Relaxed structures: BaAlBO3F2

One point defect at a time was put into BaAlBO3F2: B vacancy; O vacancy; Al vacancy. The perfect cell has 48 atoms. Its lattice was held, and the atoms relaxed.

BaAlBO3F2 (P63/m), relaxed in r2SCAN+rVV10:
{"group": "P6_3/m", "cell": {"a": 4.87, "c": 9.272}, "sites": [["Al", "2c", "1/3", "2/3", 0.25], ["B", "2d", "1/3", "2/3", 0.75], ["Ba", "2b", 0, 0, 0], ["F", "4f", "1/3", "2/3", 0.0519], ["O", "6h", 0.0557, 0.6747, 0.75]]}

A neutral B vacancy in BaAlBO3F2 (P63/m), 48-atom cell, spin-polarized, relaxed in r2SCAN:
{"group": "P-6", "cell": {"a": 8.463, "c": 9.375}, "sites": [["Al", "1a", 0, 0, 0], ["Al", "1c", "1/3", "2/3", 0], ["Al", "1e", "2/3", "1/3", 0], ["Al", "3k", 0.0018, 0.3212, 0.5], ["B", "1d", "1/3", "2/3", 0.5], ["B", "1f", "2/3", "1/3", 0.5], ["B", "3j", 0.0004, 0.3334, 0], ["Ba", "6l", 0.0011, 0.6672, 0.2494], ["F", "2g", 0, 0, 0.1932], ["F", "2h", "1/3", "2/3", 0.1963], ["F", "2i", "2/3", "1/3", 0.1962], ["F", "6l", 0.0009, 0.3188, 0.3053], ["O", "3j", 0.0906, 0.521, 0], ["O", "3j", 0.0977, 0.244, 0], ["O", "3j", 0.424, 0.1868, 0], ["O", "3k", 0.1937, 0.1246, 0.5], ["O", "3k", 0.2378, 0.7582, 0.5], ["O", "3k", 0.5641, 0.1459, 0.5]]}

A neutral B vacancy in BaAlBO3F2 (P63/m), 48-atom cell, spin-polarized, relaxed in PBEsol:
{"group": "P-6", "cell": {"a": 8.437, "c": 9.302}, "sites": [["Al", "1a", 0, 0, 0], ["Al", "1c", "1/3", "2/3", 0], ["Al", "1e", "2/3", "1/3", 0], ["Al", "3k", 0.0021, 0.318, 0.5], ["B", "1d", "1/3", "2/3", 0.5], ["B", "1f", "2/3", "1/3", 0.5], ["B", "3j", 0.0004, 0.3334, 0], ["Ba", "6l", 0.0012, 0.6675, 0.2498], ["F", "2g", 0, 0, 0.1946], ["F", "2h", "1/3", "2/3", 0.1978], ["F", "2i", "2/3", "1/3", 0.1978], ["F", "6l", 0.0009, 0.3162, 0.3036], ["O", "3j", 0.0883, 0.5221, 0], ["O", "3j", 0.1012, 0.2464, 0], ["O", "3j", 0.4217, 0.1879, 0], ["O", "3k", 0.192, 0.1278, 0.5], ["O", "3k", 0.2346, 0.7561, 0.5], ["O", "3k", 0.5637, 0.1447, 0.5]]}

A neutral B vacancy in BaAlBO3F2 (P63/m), 48-atom cell, spin-polarized, relaxed in r2SCAN+rVV10:
{"group": "P-6", "cell": {"a": 8.435, "c": 9.272}, "sites": [["Al", "1a", 0, 0, 0], ["Al", "1c", "1/3", "2/3", 0], ["Al", "1e", "2/3", "1/3", 0], ["Al", "3k", 0.0023, 0.3203, 0.5], ["B", "1d", "1/3", "2/3", 0.5], ["B", "1f", "2/3", "1/3", 0.5], ["B", "3j", 0.0005, 0.3333, 0], ["Ba", "6l", 0.0009, 0.6663, 0.2495], ["F", "2g", 0, 0, 0.195], ["F", "2h", "1/3", "2/3", 0.1982], ["F", "2i", "2/3", "1/3", 0.1982], ["F", "6l", 0.001, 0.3187, 0.3033], ["O", "3j", 0.0899, 0.5215, 0], ["O", "3j", 0.0992, 0.2449, 0], ["O", "3j", 0.4232, 0.1873, 0], ["O", "3k", 0.1921, 0.1247, 0.5], ["O", "3k", 0.2362, 0.7571, 0.5], ["O", "3k", 0.5638, 0.1453, 0.5]]}

A neutral O vacancy in BaAlBO3F2 (P63/m), 48-atom cell, relaxed in r2SCAN:
47
Lattice="7.3295 4.2317 0 0 -8.4634 0 0 0 -9.3754" pbc="T T T"
Ba 4.897 0.01 -9.374
Ba 2.437 -4.213 -9.348
F 7.317 -1.428 -8.871
F 2.411 -1.289 -8.892
F 4.892 2.815 -8.869
O 1.695 -6.242 -7.032
O 4.141 -4.031 -7.032
O 6.224 -2.891 -7.032
B 0.067 -2.8 -7.032
B 4.846 -2.849 -7.032
O 1.437 -2.745 -7.032
O 4.207 -1.639 -7.032
Al 7.326 -1.484 -7.032
Al 2.449 -1.211 -7.032
O 6.748 0.22 -7.032
B 2.488 1.097 -7.032
O 3.856 1.328 -7.032
O 6.677 2.608 -7.032
Al 4.889 2.799 -7.032
F 7.317 -1.428 -5.192
F 2.411 -1.289 -5.172
F 4.892 2.815 -5.194
Ba 2.437 -4.213 -4.715
Ba 7.319 -4.211 -4.65
Ba 4.897 0.01 -4.689
F 2.45 -7.009 -4.166
F 0.016 -2.812 -4.181
F 4.858 -2.816 -4.183
Al 2.451 -7.023 -2.344
O 0.663 -6.836 -2.344
O 3.525 -5.583 -2.344
B 4.894 -5.62 -2.344
O 0.702 -4.461 -2.344
O 5.607 -4.443 -2.344
Al 0.008 -2.81 -2.344
Al 4.866 -2.809 -2.344
O 3.088 -2.594 -2.344
O 1.061 -1.359 -2.344
B 2.435 -1.385 -2.344
O 5.952 -1.385 -2.344
B 7.325 -1.405 -2.344
O 3.149 -0.215 -2.344
O 5.559 1.642 -2.344
F 2.45 -7.009 -0.521
F 0.016 -2.812 -0.506
F 4.858 -2.816 -0.505
Ba 7.319 -4.211 -0.038

A neutral O vacancy in BaAlBO3F2 (P63/m), 48-atom cell, relaxed in PBEsol:
47
Lattice="7.3063 4.2183 0 0 -8.4365 0 0 0 -9.3016" pbc="T T T"
Ba 2.43 -4.199 -9.276
Ba 4.877 0.008 -9.299
F 7.288 -1.42 -8.816
F 2.396 -1.285 -8.84
F 4.885 2.802 -8.814
O 1.7 -6.203 -6.976
O 4.105 -4.017 -6.976
O 6.21 -2.906 -6.976
B 0.069 -2.791 -6.976
O 1.445 -2.768 -6.976
B 4.828 -2.841 -6.976
O 4.206 -1.618 -6.976
Al 7.295 -1.475 -6.976
Al 2.432 -1.202 -6.976
O 6.693 0.229 -6.976
B 2.479 1.099 -6.976
O 3.853 1.306 -6.976
O 6.684 2.625 -6.976
Al 4.882 2.792 -6.976
F 7.288 -1.42 -5.136
F 2.396 -1.285 -5.113
F 4.885 2.802 -5.138
Ba 2.43 -4.199 -4.676
Ba 4.877 0.008 -4.653
Ba 7.299 -4.197 -4.612
F 0.017 -2.807 -4.163
F 4.839 -2.81 -4.165
F 2.442 -6.982 -4.149
Al 2.444 -6.998 -2.325
O 0.645 -6.835 -2.325
B 4.881 -5.603 -2.325
O 3.508 -5.54 -2.325
O 0.725 -4.455 -2.325
O 5.615 -4.434 -2.325
Al 0.008 -2.804 -2.325
Al 4.849 -2.802 -2.325
O 3.06 -2.604 -2.325
B 2.426 -1.38 -2.325
O 5.924 -1.359 -2.325
B 7.301 -1.403 -2.325
O 1.048 -1.332 -2.325
O 3.162 -0.218 -2.325
O 5.525 1.617 -2.325
F 2.442 -6.982 -0.502
F 0.017 -2.807 -0.488
F 4.839 -2.81 -0.486
Ba 7.299 -4.197 -0.039

A neutral O vacancy in BaAlBO3F2 (P63/m), 48-atom cell, relaxed in r2SCAN+rVV10:
47
Lattice="7.3049 4.2175 0 0 -8.4349 0 0 0 -9.2723" pbc="T T T"
Ba 2.427 -4.202 -9.245
F 7.29 -1.419 -8.792
F 2.404 -1.29 -8.811
F 4.877 2.805 -8.79
O 1.694 -6.204 -6.954
O 4.119 -4.015 -6.954
O 6.207 -2.888 -6.954
B 0.064 -2.788 -6.954
B 4.83 -2.837 -6.954
O 1.434 -2.745 -6.954
O 4.198 -1.625 -6.954
Al 7.298 -1.473 -6.954
Al 2.438 -1.207 -6.954
O 6.709 0.224 -6.954
B 2.475 1.098 -6.954
O 3.845 1.318 -6.954
O 6.661 2.611 -6.954
Al 4.873 2.791 -6.954
F 7.29 -1.419 -5.116
F 2.404 -1.29 -5.098
F 4.877 2.805 -5.119
Ba 2.427 -4.202 -4.664
Ba 7.296 -4.196 -4.604
Ba 4.882 0.009 -4.636
F 0.016 -2.801 -4.153
F 4.842 -2.808 -4.155
F 2.442 -6.989 -4.138
Al 2.444 -7.002 -2.318
O 0.657 -6.82 -2.318
O 3.509 -5.557 -2.318
B 4.878 -5.603 -2.318
O 0.709 -4.447 -2.318
O 5.598 -4.431 -2.318
Al 0.008 -2.8 -2.318
Al 4.85 -2.802 -2.318
O 3.072 -2.596 -2.318
B 2.428 -1.382 -2.318
O 5.928 -1.374 -2.318
B 7.301 -1.401 -2.318
O 1.055 -1.346 -2.318
O 3.15 -0.217 -2.318
O 5.535 1.627 -2.318
F 2.442 -6.989 -0.498
F 0.016 -2.801 -0.483
F 4.842 -2.808 -0.481
Ba 7.296 -4.196 -0.032
Ba 4.882 0.009 0

A neutral Al vacancy in BaAlBO3F2 (P63/m), 48-atom cell, spin-polarized, relaxed in r2SCAN:
{"group": "P-6", "cell": {"a": 8.463, "c": 9.375}, "sites": [["Al", "1b", 0, 0, 0.5], ["Al", "1d", "1/3", "2/3", 0.5], ["Al", "3j", 0.0098, 0.6749, 0], ["B", "1a", 0, 0, 0], ["B", "1c", "1/3", "2/3", 0], ["B", "1e", "2/3", "1/3", 0], ["B", "3k", 0.0063, 0.6803, 0.5], ["Ba", "6l", 0.3525, 0.0225, 0.2453], ["F", "2g", 0, 0, 0.3074], ["F", "2h", "1/3", "2/3", 0.3088], ["F", "2i", "2/3", "1/3", 0.2776], ["F", "6l", 0.0107, 0.6775, 0.1962], ["O", "3j", 0.0825, 0.1867, 0], ["O", "3j", 0.1462, 0.5677, 0], ["O", "3j", 0.4793, 0.2481, 0], ["O", "3k", 0.1923, 0.7723, 0.5], ["O", "3k", 0.2446, 0.1443, 0.5], ["O", "3k", 0.5045, 0.4464, 0.5]]}

A neutral Al vacancy in BaAlBO3F2 (P63/m), 48-atom cell, spin-polarized, relaxed in PBEsol:
{"group": "P-6", "cell": {"a": 8.437, "c": 9.302}, "sites": [["Al", "1b", 0, 0, 0.5], ["Al", "1d", "1/3", "2/3", 0.5], ["Al", "3j", 0.01, 0.6758, 0], ["B", "1a", 0, 0, 0], ["B", "1c", "1/3", "2/3", 0], ["B", "1e", "2/3", "1/3", 0], ["B", "3k", 0.0031, 0.6776, 0.5], ["Ba", "6l", 0.3538, 0.0231, 0.2461], ["F", "2g", 0, 0, 0.3059], ["F", "2h", "1/3", "2/3", 0.3077], ["F", "2i", "2/3", "1/3", 0.2771], ["F", "6l", 0.0095, 0.6772, 0.1977], ["O", "3j", 0.0794, 0.1877, 0], ["O", "3j", 0.1451, 0.5651, 0], ["O", "3j", 0.478, 0.2442, 0], ["O", "3k", 0.1914, 0.7745, 0.5], ["O", "3k", 0.247, 0.1421, 0.5], ["O", "3k", 0.5048, 0.4514, 0.5]]}

A neutral Al vacancy in BaAlBO3F2 (P63/m), 48-atom cell, spin-polarized, relaxed in r2SCAN+rVV10:
{"group": "P-6", "cell": {"a": 8.435, "c": 9.272}, "sites": [["Al", "1b", 0, 0, 0.5], ["Al", "1d", "1/3", "2/3", 0.5], ["Al", "3j", 0.0103, 0.6752, 0], ["B", "1a", 0, 0, 0], ["B", "1c", "1/3", "2/3", 0], ["B", "1e", "2/3", "1/3", 0], ["B", "3k", 0.0053, 0.6795, 0.5], ["Ba", "6l", 0.3518, 0.0217, 0.2457], ["F", "2g", 0, 0, 0.3053], ["F", "2h", "1/3", "2/3", 0.3066], ["F", "2i", "2/3", "1/3", 0.2791], ["F", "6l", 0.0114, 0.6779, 0.1982], ["O", "3j", 0.0815, 0.1872, 0], ["O", "3j", 0.1457, 0.5661, 0], ["O", "3j", 0.4788, 0.2474, 0], ["O", "3k", 0.192, 0.7726, 0.5], ["O", "3k", 0.2453, 0.1434, 0.5], ["O", "3k", 0.5058, 0.4466, 0.5]]}
